TmScNiSi2 (C2/m)

The starting structure is that of Sc2CoSi2 (C2/m), with the Sc on one of its sites replaced by Tm, and Co replaced by Ni.

VASP relaxed the atoms and the lattice in PBE, with PBE PAW potentials (Si, Sc_sv, Ni_pv, Tm_3), a 520 eV cutoff, Gaussian smearing of 0.1 eV and 7×7×3 k-points along the computed cell's own vectors. The spins are collinear and spin–orbit coupling is left out, so no moment has an orbital part. An atom's moment is the part within a sphere round it, so the atoms' moments needn't add up to the cell's. In a test, a search of spin orders like the one below ended with antiparallel spins for three in four known antiferromagnets, and with parallel ones for seven in eight ferromagnets.

Computing times, on virtual CPUs of a shared Intel Xeon server
Method | k-points | Work | Runs | Total CPU time
PBE (VASP) | 7×7×3 | 1 cell of 10 atoms, relaxed | 5 | 4 h
A total includes any relaxation, mostly from another method's geometry, and further runs for band edges, spin states, other properties or references, whose cells and meshes can differ.

The 4f electrons of Tm are frozen in the core, as in Tm³⁺, so no computed moment includes theirs. By Hund's rules the free ion has 7 μB, from spin and orbit together, and a crystal's field can lower that. The PBE formation energy is against the pure elements, each relaxed by the same method, and has no fitted corrections. In a test on known compounds, such values lay typically 0.05 eV per atom from measured enthalpies, and over 0.18 in one case of ten. It doesn't show whether the crystal is stable against other compounds.

The crystal is monoclinic, C2/m (No. 12), with a = 10.022 Å, b = 4.040 Å, c = 9.608 Å, β = 117.7°. These and the sites are of the conventional cell, and the computed one has 10 atoms.

Element | Site | Position | Spin moment in PBE, without the 4f electrons of Tm (μB)
Si | 4i | 0.0105, 0, 0.8732 | 0.00
Si | 4i | 0.1405, 0, 0.5615 | 0.00
Sc | 4i | 0.5049, 0, 0.3302 | 0.08
Ni | 4i | 0.2271, 0, 0.3641 | 0.04
Tm | 4i | 0.6884, 0, 0.1062 | 0.20

Property | Method and value
Net spin moment of the 10-atom cell, without the 4f electrons of Tm | PBE gives 0.90 μB
Formation energy | PBE gives −0.833 eV/atom
Volume | PBE gives 17.22 Å³ per atom

In PBE the state given has parallel spins, and no gap or one of under 0.1 eV. Its spins started with sizes of 1.5 μB on Ni. The crystal was first relaxed from a start with parallel spins, and two other patterns of signs were then tried at that geometry. The first state is the one given. The nearest other had no atom with a moment of 0.1 μB or more, with a net moment of 0.00 μB for this cell, and lay 5 meV per atom of Ni above it. So small a difference leaves the true order open. The relaxation kept the symmetry of the atoms and their starting spins. Any distortions of under 0.02 Å were then averaged out.